Relaxed structures: MnFeOS

In MnFeOS, every Mn atom was replaced by Ni or Cd. Each began in the structure of MnFeOS, and the atoms and the lattice relaxed within its symmetry.

CdFeOS (R3m), held on the lattice of MnFeOS, relaxed in PBEsol (VASP) (doubtful):
{"group": "R3m", "cell": {"a": 3.207, "c": 15.798}, "sites": [["Cd", "3a", 0, 0, 0.4862], ["Fe", "3a", 0, 0, 0.0013], ["O", "3a", 0, 0, 0.7398], ["S", "3a", 0, 0, 0.2727]]}
